Computed properties of Fe2TeSe (R-3m)

Fe2TeSe was built from Mn2SSe (C2/m; itself made from MnS by substitution) by replacing S by Te, then replacing Mn by Fe.

How was it computed?
The geometry is from PBEsol (VASP, 500 eV cutoff) under symmetry constraints. Values from the machine-learned potential PET-OMat-S follow a separate relaxation.

Computing times, on virtual CPUs of a shared server
Method | k-points | One run
PBEsol (VASP) | 12×12×12 | 2 min on 1 CPU
PET-OMat-S | n/a | under 1 s on 1 CPU
One run is the wall time to compute the 4-atom cell from scratch, at fixed geometry with those k-points, plus any analysis of its bands, orbitals and charges, which differs between methods.

The density of states is a broadened average over interpolated bands, and can be 20% or more from the value at the Fermi level itself. The properties listed below are for a state without spin. A further run found that under PBEsol a magnetic state lies lower, so the missing moment comes from the set-up and isn't that functional's prediction. The Fermi velocity is from interpolated bands, which at times puts it 10 to 20% too low.

Where are the atoms?
data_Fe2TeSe
_symmetry_space_group_name_H-M 'R-3m'
_symmetry_Int_Tables_number 166
_cell_length_a 3.634
_cell_length_b 3.634
_cell_length_c 16.471
_cell_angle_alpha 90
_cell_angle_beta 90
_cell_angle_gamma 120
loop_
_atom_site_label
_atom_site_fract_x
_atom_site_fract_y
_atom_site_fract_z
Te1 0 0 0
Fe1 0 0 0.2208
Se1 0 0 0.5

What does the calculation predict?
Property | PBEsol | PET-OMat-S
Formation energy (eV/atom) | 0.157 | 0.172
Volume per atom (Å³) | 15.70 | 16.47
Bulk modulus (GPa) | n/a | 132
Density of states at E_F (states/eV per atom) | 1.15 | n/a
Mean Fermi velocity (10⁵ m/s) | 2.3 | n/a

It has no band gap in PBEsol, and the states at the Fermi level are mainly Fe d.

What has been measured?
A sample of this composition has been made, with a cell that fits P4/nmm (Ingle et al., 2014).

What is known of its stability?
At 0 K, PET-OMat-S finds no imaginary vibration in a supercell of 32 atoms. In PBEsol it is unstable against its elements, as long as it has no moment.